Relaxed structures: LiScO2

In LiScO2, every Li atom was replaced by Na, K or Ag. Each began in the structure of LiScO2, and the atoms and the lattice relaxed within its symmetry.

LiScO2 (I41/amd), relaxed in PBEsol (VASP):
{"group": "I4_1/amd", "origin": 2, "cell": {"a": 4.176, "c": 9.214}, "sites": [["Li", "4b", 0, 0.25, 0.375], ["O", "8e", 0, 0.25, 0.1047], ["Sc", "4a", 0, 0.25, 0.875]]}

LiScO2 (I41/amd), relaxed in vdW-DF (SIESTA):
{"group": "I4_1/amd", "origin": 2, "cell": {"a": 4.249, "c": 9.473}, "sites": [["Li", "4b", 0, 0.25, 0.375], ["O", "8e", 0, 0.25, 0.1029], ["Sc", "4a", 0, 0.25, 0.875]]}

NaScO2 (I41/amd), relaxed in PBEsol (VASP):
{"group": "I4_1/amd", "origin": 2, "cell": {"a": 4.387, "c": 9.348}, "sites": [["Na", "4b", 0, 0.25, 0.375], ["O", "8e", 0, 0.25, 0.098], ["Sc", "4a", 0, 0.25, 0.875]]}

NaScO2 (I41/amd), relaxed in vdW-DF (SIESTA):
{"group": "I4_1/amd", "origin": 2, "cell": {"a": 4.485, "c": 9.51}, "sites": [["Na", "4b", 0, 0.25, 0.375], ["O", "8e", 0, 0.25, 0.0973], ["Sc", "4a", 0, 0.25, 0.875]]}

KScO2 (I41/amd), unstable to distortion according to a learned potential, relaxed in PBEsol (VASP):
{"group": "I4_1/amd", "origin": 2, "cell": {"a": 4.782, "c": 9.645}, "sites": [["K", "4b", 0, 0.25, 0.375], ["O", "8e", 0, 0.25, 0.0845], ["Sc", "4a", 0, 0.25, 0.875]]}

KScO2 (I41/amd), unstable to distortion according to a learned potential, relaxed in vdW-DF (SIESTA):
{"group": "I4_1/amd", "origin": 2, "cell": {"a": 4.923, "c": 9.798}, "sites": [["K", "4b", 0, 0.25, 0.375], ["O", "8e", 0, 0.25, 0.0834], ["Sc", "4a", 0, 0.25, 0.875]]}

AgScO2 (I41/amd), unstable to distortion according to a learned potential, relaxed in vdW-DF (SIESTA):
{"group": "I4_1/amd", "origin": 2, "cell": {"a": 4.544, "c": 10.345}, "sites": [["Ag", "4a", 0, 0.25, 0.875], ["O", "8e", 0, 0.25, 0.1711], ["Sc", "4b", 0, 0.25, 0.375]]}
